Relaxed structures: TiPt2Se6

In TiPt2Se6, every Ti atom was replaced by V or Zr. Each began in the structure of TiPt2Se6, and the atoms and the lattice relaxed within its symmetry.

VPt2Se6 (P-3m1), spin-polarized, unstable to distortion according to a learned potential, relaxed in PBE+D3(BJ) (VASP):
{"group": "P-3m1", "cell": {"a": 3.68, "c": 15.371}, "sites": [["Pt", "2c", 0, 0, 0.162], ["Se", "2d", "1/3", "2/3", 0.076], ["Se", "2d", "1/3", "2/3", 0.4088], ["Se", "2d", "1/3", "2/3", 0.7511], ["V", "1b", 0, 0, 0.5]]}

ZrPt2Se6 (P-3m1), held on the lattice of TiPt2Se6, relaxed in PBE+D3(BJ) (VASP):
{"group": "P-3m1", "cell": {"a": 3.688, "c": 15.663}, "sites": [["Pt", "2c", 0, 0, 0.1541], ["Se", "2d", "1/3", "2/3", 0.0709], ["Se", "2d", "1/3", "2/3", 0.3963], ["Se", "2d", "1/3", "2/3", 0.7615], ["Zr", "1b", 0, 0, 0.5]]}
